Crystal record: YNi2GeAs (I4mm)

This crystal was derived from YNi2GeP (I4mm) by replacing P by As.

Method
Structure relaxed by r2SCAN in our DFT code. Relaxed separately: the hybrid HSE06 (our DFT code), PBEsol (our DFT code) and the machine-learned potential PET-OMat-S.

Computing times, on virtual CPUs of a shared AMD EPYC server
Method | k-points | One run
r2SCAN (our DFT code) | 9×9×9 | 56 s on 1 CPU
PBEsol (our DFT code) | 9×9×9 | 39 s on 1 CPU
rSCAN (GPAW) | 9×9×9 | not given
HSE06 (our DFT code) | 7×7×7 | 36 s on 4 CPUs
PET-OMat-S | n/a | under 1 s on 1 CPU
PBEsol+DMFT (w2dynamics) | 12×12×12 | not given
One run is the wall time to compute the 5-atom cell from scratch, at fixed geometry with those k-points, plus any analysis of its bands, orbitals and charges, which differs between methods. DMFT's k-points and times are for primitive cells, which can have fewer atoms, and one run covers its bands and all the iterations of its loop.

The properties listed below are for a state with no moment on Ni. HSE06 tends to make a metal's bands too wide and its moments too large, so a GGA is often nearer to measurement. The density of states is a broadened average over interpolated bands, and can be 20% or more from the value at the Fermi level itself.

Structure
The crystal is tetragonal (I4mm). Its primitive cell in extended XYZ format, in Å:
5
Lattice="0 -4.0152 0 -4.0152 0 0 2.0076 -2.0076 -4.9127" pbc="T T T"
As 0 -4.015 -3.689
Ni -2.008 -4.015 -2.481
Ni 0 -2.008 -2.481
Ge -2.008 -2.008 -1.305
Y 0 -4.015 -0.035

Stability
At 0 K, r2SCAN finds no imaginary vibration at the zone centre.

Properties
Property | r2SCAN | HSE06 | PBEsol | PET-OMat-S
Formation energy (eV/atom) | −0.807 | −0.867 | −0.820 | −0.744
Volume per atom (Å³) | 15.84 | 15.74 | 15.53 | 16.11
Bulk modulus (GPa) | n/a | 131 | 133 | 114
Density of states at E_F (states/eV per atom) | 0.44 | 0.32 | 0.46 | n/a
Shear modulus (GPa) | n/a | n/a | 58 | 47
Debye temperature from elasticity (K) | n/a | n/a | 370 | 336
Highest phonon at Γ (cm⁻¹) | 265 | 263 | 273 | 256

It has no band gap in r2SCAN, and the states at the Fermi level are mainly Ni d and Y d. It has none in HSE06 either. Dynamical mean-field theory (PBEsol+DMFT in w2dynamics; U = 8.5 eV and J = 0.93 eV on Ni d; a static U of 2 eV on As p) describes the paramagnet at 600 K. Such results depend on U and J, and some true Mott insulators stay metals. The paramagnet is a Fermi liquid. It has a mass enhancement of 1.2 and no large unscreened d moment.